Relaxed structures: Pd4NiIn5

Films of Pd4NiIn5 were cut with (110) or (101) faces. Each has the bulk's composition, and bare surfaces. Indices refer to the conventional cell of the ordered crystal (P4/mmm). On the cubic axes of the simpler crystal in which Ni and Pd aren't told apart, (110) is of the type {110} and (101) is of the type {510}. The in-plane lattice was held at the bulk's, and all atoms relaxed.

The (110) surface of Pd4NiIn5 (P4/mmm), 9.0 Å film, relaxed in r2SCAN:
40
Lattice="16.4381 0 0 0 4.5467 0 0 0 19.7875" pbc="T T F"
In 4.871 0 6.323
In 8.219 0 6.309
In 11.567 0 6.323
In 1.525 0 6.398
In 14.913 0 6.398
Pd 3.186 2.273 6.587
Pd 6.545 2.273 6.566
Pd 9.893 2.273 6.566
Pd 13.252 2.273 6.587
Ni 0 2.273 6.696
In 4.882 2.273 8.708
In 8.219 2.273 8.704
In 11.556 2.273 8.708
Pd 3.217 0 8.82
Pd 6.547 0 8.835
Pd 9.891 0 8.835
Pd 13.221 0 8.82
In 1.539 2.273 8.753
In 14.899 2.273 8.753
Ni 0 0 8.85
Ni 0 2.273 10.937
In 1.539 0 11.034
In 14.899 0 11.034
Pd 3.217 2.273 10.968
Pd 6.547 2.273 10.953
Pd 9.891 2.273 10.953
Pd 13.221 2.273 10.968
In 4.882 0 11.08
In 8.219 0 11.084
In 11.556 0 11.08
Ni 0 0 13.092
Pd 3.186 0 13.2
Pd 6.545 0 13.222
Pd 9.893 0 13.222
Pd 13.252 0 13.2
In 1.525 2.273 13.389
In 14.913 2.273 13.389
In 4.871 2.273 13.465
In 8.219 2.273 13.479
In 11.567 2.273 13.465

The (110) surface of Pd4NiIn5 (P4/mmm), 9.0 Å film, relaxed in PBEsol:
40
Lattice="16.3086 0 0 0 4.525 0 0 0 19.7875" pbc="T T F"
In 4.834 0 6.347
In 8.154 0 6.34
In 11.475 0 6.347
In 1.518 0 6.405
In 14.79 0 6.405
Pd 3.163 2.263 6.606
Pd 6.493 2.263 6.594
Pd 9.816 2.263 6.594
Pd 13.146 2.263 6.606
Ni 0 2.263 6.696
In 4.837 2.263 8.722
In 8.154 2.263 8.72
In 11.471 2.263 8.722
Ni 0 0 8.844
Pd 3.182 0 8.818
Pd 6.489 0 8.837
Pd 9.819 0 8.837
Pd 13.127 0 8.818
In 1.524 2.263 8.758
In 14.785 2.263 8.758
Ni 0 2.263 10.943
In 1.524 0 11.029
In 14.785 0 11.029
Pd 3.182 2.263 10.969
Pd 6.489 2.263 10.951
Pd 9.819 2.263 10.951
Pd 13.127 2.263 10.969
In 4.837 0 11.066
In 8.154 0 11.067
In 11.471 0 11.066
Ni 0 0 13.092
Pd 3.163 0 13.182
Pd 6.493 0 13.193
Pd 9.816 0 13.193
Pd 13.146 0 13.182
In 1.518 2.263 13.382
In 4.834 2.263 13.441
In 8.154 2.263 13.448
In 11.475 2.263 13.441
In 14.79 2.263 13.382

The (110) surface of Pd4NiIn5 (P4/mmm), 9.0 Å film, relaxed in r2SCAN+rVV10:
40
Lattice="16.3602 0 0 0 4.5251 0 0 0 19.7875" pbc="T T F"
In 4.847 0 6.338
In 8.18 0 6.326
In 11.513 0 6.338
In 1.519 0 6.406
In 14.841 0 6.406
Pd 3.173 2.263 6.6
Pd 6.514 2.263 6.584
Pd 9.846 2.263 6.584
Pd 13.188 2.263 6.6
Ni 0 2.263 6.704
In 4.856 2.263 8.717
In 8.18 2.263 8.714
In 11.504 2.263 8.717
Ni 0 0 8.845
Pd 3.199 0 8.819
Pd 6.514 0 8.836
Pd 9.847 0 8.836
Pd 13.161 0 8.819
In 1.53 2.263 8.76
In 14.83 2.263 8.76
Ni 0 2.263 10.942
In 1.53 0 11.028
In 14.83 0 11.028
Pd 3.199 2.263 10.968
Pd 6.514 2.263 10.951
Pd 9.847 2.263 10.951
Pd 13.161 2.263 10.968
In 4.856 0 11.071
In 8.18 0 11.073
In 11.504 0 11.071
Ni 0 0 13.084
Pd 3.173 0 13.188
Pd 6.514 0 13.204
Pd 9.846 0 13.204
Pd 13.188 0 13.188
In 1.519 2.263 13.382
In 4.847 2.263 13.449
In 11.513 2.263 13.449
In 14.841 2.263 13.382
In 8.18 2.263 13.462

The (101) surface of Pd4NiIn5 (P4/mmm), 12.6 Å film, relaxed in r2SCAN:
40
Lattice="16.7495 0 0 0 3.215 0 0 0 24.9841" pbc="T T F"
Pd 9.437 0 6.629
In 1.026 1.608 6.699
In 4.045 1.608 6.947
Pd 12.864 0 7.299
In 7.439 1.608 7.41
Ni 16.375 0 8.204
In 10.925 1.608 8.199
Pd 5.561 0 8.692
Pd 2.485 0 8.763
In 14.399 1.608 8.83
Pd 8.908 0 9.531
In 0.624 1.608 9.994
Pd 12.413 0 10.207
In 3.949 1.608 10.45
In 6.98 1.608 10.715
Ni 15.417 0 10.87
In 10.317 1.608 11.271
Pd 2.068 0 11.858
In 13.702 1.608 12.081
Pd 5.288 0 12.374
Pd 8.357 0 12.61
In 16.693 1.608 12.903
Pd 11.578 0 13.126
In 3.328 1.608 13.713
Ni 14.978 0 14.114
In 6.666 1.608 14.269
In 9.696 1.608 14.534
Pd 1.232 0 14.777
In 13.021 1.608 14.99
Pd 4.738 0 15.453
Pd 11.16 0 16.221
In 15.996 1.608 16.154
Pd 8.084 0 16.292
Ni 14.02 0 16.781
In 2.72 1.608 16.785
In 6.206 1.608 17.574
Pd 0.781 0 17.685
In 9.601 1.608 18.037
In 12.619 1.608 18.285
Pd 4.209 0 18.355

The (101) surface of Pd4NiIn5 (P4/mmm), 12.6 Å film, relaxed in PBEsol:
40
Lattice="16.6196 0 0 0 3.1997 0 0 0 24.9841" pbc="T T F"
Pd 9.396 0 6.669
In 1.044 1.6 6.735
In 4.034 1.6 6.98
Pd 12.695 0 7.292
In 7.396 1.6 7.436
Ni 16.261 0 8.224
In 10.819 1.6 8.271
Pd 5.529 0 8.729
Pd 2.472 0 8.788
In 14.267 1.6 8.773
Pd 8.797 0 9.544
In 0.619 1.6 10.018
Pd 12.344 0 10.216
In 3.913 1.6 10.472
In 6.905 1.6 10.738
Ni 15.261 0 10.799
In 10.241 1.6 11.269
Pd 2.044 0 11.874
In 13.611 1.6 12.085
Pd 5.238 0 12.395
Pd 8.302 0 12.59
In 16.548 1.6 12.899
Pd 11.496 0 13.11
In 3.299 1.6 13.715
Ni 14.898 0 14.186
In 6.634 1.6 14.246
In 9.627 1.6 14.513
Pd 1.196 0 14.768
In 12.921 1.6 14.966
Pd 4.743 0 15.44
Pd 11.068 0 16.196
In 15.892 1.6 16.211
Pd 8.011 0 16.255
In 2.72 1.6 16.713
Ni 13.898 0 16.761
In 6.143 1.6 17.549
Pd 0.845 0 17.692
In 9.505 1.6 18.004
In 12.496 1.6 18.249
Pd 4.143 0 18.315

The (101) surface of Pd4NiIn5 (P4/mmm), 12.6 Å film, relaxed in r2SCAN+rVV10:
40
Lattice="16.6702 0 0 0 3.1997 0 0 0 24.9841" pbc="T T F"
Pd 9.43 0 6.655
In 1.028 1.6 6.713
In 4.049 1.6 6.963
Pd 12.835 0 7.313
In 7.428 1.6 7.434
Ni 16.289 0 8.208
In 10.903 1.6 8.231
Pd 5.553 0 8.719
Pd 2.481 0 8.76
In 14.331 1.6 8.876
Pd 8.867 0 9.535
In 0.625 1.6 9.991
Pd 12.35 0 10.228
In 3.935 1.6 10.449
In 6.951 1.6 10.724
Ni 15.356 0 10.905
In 10.265 1.6 11.283
Pd 2.063 0 11.843
In 13.631 1.6 12.096
Pd 5.262 0 12.373
Pd 8.318 0 12.611
In 16.62 1.6 12.889
Pd 11.517 0 13.141
In 3.316 1.6 13.701
Ni 14.895 0 14.079
In 6.63 1.6 14.26
In 9.646 1.6 14.535
Pd 1.231 0 14.756
In 12.955 1.6 14.993
Pd 4.713 0 15.449
In 15.92 1.6 16.108
Pd 11.1 0 16.224
Pd 8.028 0 16.265
Ni 13.962 0 16.777
In 2.678 1.6 16.753
In 6.153 1.6 17.55
Pd 0.746 0 17.671
In 9.531 1.6 18.022
Pd 4.151 0 18.329
In 12.553 1.6 18.271
